Relaxed structures: ZnGeAs2

In ZnGeAs2, one As atom in 16 was replaced by P, S or Se. All runs used one cell of 32 atoms, in which the atoms and the lattice relaxed.

P substituting for As in ZnGeAs2 (I-42d), 1 in 16, relaxed in PBE (GPAW):
32
Lattice="5.74 -5.7461 0.0035 -5.74 -5.7461 -0.0035 -5.747 0 -11.3" pbc="T T T"
Ge -8.609 -8.602 -11.283
Zn -5.757 -5.75 -11.273
As -4.323 -7.199 -9.867
As -7.204 -4.304 -9.874
As -1.429 -4.3 -9.87
As -4.323 -1.42 -9.878
Ge -2.874 -5.748 -8.478
Zn -5.751 -2.871 -8.473
Zn -5.689 -8.678 -8.41
Ge -8.645 -5.726 -8.446
P -4.309 -10.107 -7.063
As -7.174 -7.181 -7.068
As -1.444 -7.181 -7.058
As -4.309 -4.309 -7.063
Zn -2.93 -8.678 -5.715
Ge 0.026 -5.726 -5.68
Zn -2.867 -2.871 -5.653
Ge -5.745 -5.748 -5.647
As -1.449 -10.046 -4.253
As -4.296 -7.199 -4.259
As -1.414 -4.304 -4.252
As 1.444 -7.166 -4.245
Zn -2.862 -5.75 -2.853
Ge -0.01 -8.602 -2.842
Zn 2.869 -5.73 -2.814
Ge 0.007 -2.869 -2.819
As -1.436 -7.17 -1.413
As -4.306 -4.304 -1.443
As 1.434 -4.304 -1.383
As -1.436 -1.431 -1.413
Zn -0.001 -11.477 -0.009
Ge 2.861 -8.615 -0.004

S substituting for As in ZnGeAs2 (I-42d), 1 in 16, relaxed in PBE (GPAW):
32
Lattice="5.7633 -5.7613 -0.005 -5.7633 -5.7613 0.005 -5.7534 0 -11.3463" pbc="T T T"
Ge -8.609 -8.635 -11.32
Zn -5.747 -5.787 -11.335
As -4.307 -7.226 -9.922
As -7.162 -4.285 -9.948
As -1.397 -4.326 -9.906
As -4.304 -1.417 -9.928
Zn -5.721 -8.647 -8.473
Ge -8.576 -5.753 -8.531
Ge -2.88 -5.756 -8.52
Zn -5.729 -2.864 -8.512
S -4.316 -10.147 -7.091
As -7.183 -7.211 -7.059
As -1.45 -7.211 -7.123
As -4.316 -4.319 -7.091
Zn -2.911 -8.647 -5.709
Ge -5.753 -5.756 -5.662
Ge -0.056 -5.753 -5.651
Zn -2.904 -2.864 -5.669
As -1.472 -10.087 -4.281
As -4.326 -7.226 -4.26
As 1.435 -7.178 -4.259
As -1.47 -4.285 -4.234
Ge -0.024 -8.635 -2.861
Zn -2.885 -5.787 -2.846
Zn 2.878 -5.753 -2.832
Ge 0.005 -2.885 -2.811
As -1.44 -7.195 -1.418
As -4.331 -4.329 -1.446
As 1.452 -4.329 -1.39
As -1.44 -1.426 -1.418
Zn -5.757 -5.753 -0.003
Ge -2.884 -2.885 -0.024

Se substituting for As in ZnGeAs2 (I-42d), 1 in 16, relaxed in PBE (GPAW):
32
Lattice="5.7797 -5.7757 -0.0066 -5.7797 -5.7757 0.0066 -5.7666 0 -11.3871" pbc="T T T"
As -4.307 -7.222 -9.976
As -7.164 -4.3 -9.995
As -1.414 -4.34 -9.962
As -4.311 -1.442 -9.979
Zn -5.793 -8.607 -8.574
Ge -8.569 -5.804 -8.605
Ge -2.886 -5.764 -8.547
Zn -5.74 -2.877 -8.542
As -1.446 -7.228 -7.151
Se -4.327 -10.147 -7.116
As -7.207 -7.228 -7.082
As -4.327 -4.328 -7.116
Zn -2.86 -8.607 -5.658
Ge -5.767 -5.764 -5.685
Zn -2.914 -2.877 -5.69
Ge -0.085 -5.804 -5.628
As -1.46 -10.116 -4.277
As -4.347 -7.222 -4.256
As 1.438 -7.218 -4.26
As -1.489 -4.3 -4.237
Ge -0.012 -8.672 -2.849
Zn -2.899 -5.794 -2.833
Zn 2.89 -5.779 -2.849
Ge 0.002 -2.894 -2.828
As -1.443 -7.222 -1.423
As -4.342 -4.345 -1.423
As 1.455 -4.345 -1.422
As -1.443 -1.438 -1.423
Ge -2.874 -8.672 0.004
Zn -5.777 -5.779 0.004
Zn 0.013 -5.794 -0.012
Ge -2.888 -2.894 -0.018
